Monoclinic Ga2BiAlO6 from first principles

Ga2BiAlO6 was derived from Ga3AlO6 (Cm; itself made from Ga2O3 by substitution) by replacing 33.3% of the Ga by In in an ordered pattern, then replacing In by Bi.

The geometry is from PBEsol (420 eV cutoff) under symmetry constraints. Single-point runs followed with the hybrid HSE06. Values from the machine-learned potential SevenNet-0 follow a separate relaxation.

Computing times, on virtual CPUs of a shared Intel Xeon (Granite Rapids) server
Method | k-points | One run
PBEsol | 8×8×4 | 2.8 min on 1 CPU
r2SCAN | 8×8×4 | 67 s on 1 CPU
HSE06 | 5×5×3 | 3.5 min on 2 CPUs
SevenNet-0 | n/a | under 1 s on 1 CPU
One run is the wall time to compute the 10-atom cell from scratch, at fixed geometry with those k-points, plus any analysis of its bands, orbitals and charges, which differs between methods.

A machine-learned potential finds that this structure, once disturbed, distorts and gains at least 9 meV per atom. The HSE06 k-mesh misses a band edge, which was reached by a step of 0.23 eV along the PBEsol bands. Spin-orbit coupling is left out of the properties listed below, though the crystal holds Bi.

data_Ga2BiAlO6
_symmetry_space_group_name_H-M 'Cm'
_symmetry_Int_Tables_number 8
_cell_length_a 12.537
_cell_length_b 3.165
_cell_length_c 6.139
_cell_angle_alpha 90
_cell_angle_beta 102.28
_cell_angle_gamma 90
loop_
_atom_site_label
_atom_site_fract_x
_atom_site_fract_y
_atom_site_fract_z
O1 0.4898 0 0.265
O2 0.5413 0 0.7802
O3 0.1664 0 0.5465
O4 0.8067 0 0.375
O5 0.8196 0 0.9117
O6 0.1465 0 0.1344
Al1 0.6483 0 0.3082
Bi1 0.3536 0 0.6624
Ga1 0.1186 0 0.8235
Ga2 0.9092 0 0.193

Property | PBEsol | HSE06 | SevenNet-0
Band gap (eV) | 2.07 | 3.16 | n/a
Formation energy (eV/atom) | −1.914 | n/a | −1.897
Volume per atom (Å³) | 11.90 | n/a | 12.38
Highest TO phonon at Γ (cm⁻¹) | 698 | n/a | 664

In PBEsol the gap is indirect; the valence edge is mainly O p; the conduction edge is mainly Bi p and O p.

At 0 K, PBEsol finds no imaginary vibration at the zone centre, though SevenNet-0 finds it unstable against strain.